Relaxed structures: Sc3InN4

In Sc3InN4, one In atom in 4 was replaced by Si, Ge or Sn. All runs used one cell of 32 atoms, in which the atoms and the lattice relaxed.

Si substituting for In in Sc3InN4 (I4/mmm), 1 in 4, spin-polarized, relaxed in r2SCAN (VASP):
{"group": "I4mm", "cell": {"a": 6.373, "c": 18.148}, "sites": [["In", "2a", 0, 0, 0.7503], ["In", "4b", 0, 0.5, 0.4993], ["N", "2a", 0, 0, 0.1325], ["N", "2a", 0, 0, 0.3825], ["N", "2a", 0, 0, 0.6258], ["N", "2a", 0, 0, 0.8745], ["N", "4b", 0, 0.5, 0.1288], ["N", "4b", 0, 0.5, 0.3699], ["N", "8c", 0.2227, 0.2227, 0.249], ["N", "8c", 0.248, 0.248, 0.001], ["Sc", "2a", 0, 0, 0.5], ["Sc", "2a", 0, 0, 0.9976], ["Sc", "4b", 0, 0.5, 0.2494], ["Sc", "8c", 0.2446, 0.2446, 0.3733], ["Sc", "8c", 0.2498, 0.2498, 0.1253], ["Si", "2a", 0, 0, 0.2353]]}

Si substituting for In in Sc3InN4 (I4/mmm), 1 in 4, spin-polarized, relaxed in PBEsol (VASP):
{"group": "I4mm", "cell": {"a": 6.332, "c": 17.999}, "sites": [["In", "2a", 0, 0, 0.7502], ["In", "4b", 0, 0.5, 0.4992], ["N", "2a", 0, 0, 0.1317], ["N", "2a", 0, 0, 0.3811], ["N", "2a", 0, 0, 0.6251], ["N", "2a", 0, 0, 0.8753], ["N", "4b", 0, 0.5, 0.1293], ["N", "4b", 0, 0.5, 0.3695], ["N", "8c", 0.2227, 0.2227, 0.2491], ["N", "8c", 0.2483, 0.2483, 0.0008], ["Sc", "2a", 0, 0, 0.4998], ["Sc", "2a", 0, 0, 0.9983], ["Sc", "4b", 0, 0.5, 0.2494], ["Sc", "8c", 0.2453, 0.2453, 0.3734], ["Sc", "8c", 0.2497, 0.2497, 0.1253], ["Si", "2a", 0, 0, 0.237]]}

Ge substituting for In in Sc3InN4 (I4/mmm), 1 in 4, relaxed in r2SCAN (VASP):
{"group": "I4/mmm", "cell": {"a": 6.402, "c": 18.177}, "sites": [["Ge", "2a", 0, 0, 0], ["In", "2b", 0, 0, 0.5], ["In", "4d", 0, 0.5, 0.25], ["N", "4e", 0, 0, 0.1268], ["N", "4e", 0, 0, 0.372], ["N", "8f", 0.25, 0.25, 0.25], ["N", "8g", 0, 0.5, 0.1205], ["N", "8h", 0.2385, 0.2385, 0], ["Sc", "4c", 0, 0.5, 0], ["Sc", "4e", 0, 0, 0.2506], ["Sc", "16m", 0.2486, 0.2486, 0.1246]]}

Sn substituting for In in Sc3InN4 (I4/mmm), 1 in 4, relaxed in r2SCAN (VASP):
{"group": "I4/mmm", "cell": {"a": 6.43, "c": 18.177}, "sites": [["In", "2b", 0, 0, 0.5], ["In", "4d", 0, 0.5, 0.25], ["N", "4e", 0, 0, 0.1256], ["N", "4e", 0, 0, 0.3724], ["N", "8f", 0.25, 0.25, 0.25], ["N", "8g", 0, 0.5, 0.1212], ["N", "8h", 0.2444, 0.2444, 0], ["Sc", "4c", 0, 0.5, 0], ["Sc", "4e", 0, 0, 0.2498], ["Sc", "16m", 0.2494, 0.2494, 0.3743], ["Sn", "2a", 0, 0, 0]]}

Sn substituting for In in Sc3InN4 (I4/mmm), 1 in 4, relaxed in PBEsol (VASP):
{"group": "I4/mmm", "cell": {"a": 6.387, "c": 18.068}, "sites": [["In", "2b", 0, 0, 0.5], ["In", "4d", 0, 0.5, 0.25], ["N", "4e", 0, 0, 0.1264], ["N", "4e", 0, 0, 0.3716], ["N", "8f", 0.25, 0.25, 0.25], ["N", "8g", 0, 0.5, 0.1207], ["N", "8h", 0.2449, 0.2449, 0], ["Sc", "4c", 0, 0.5, 0], ["Sc", "4e", 0, 0, 0.2497], ["Sc", "16m", 0.2493, 0.2493, 0.3742], ["Sn", "2a", 0, 0, 0]]}
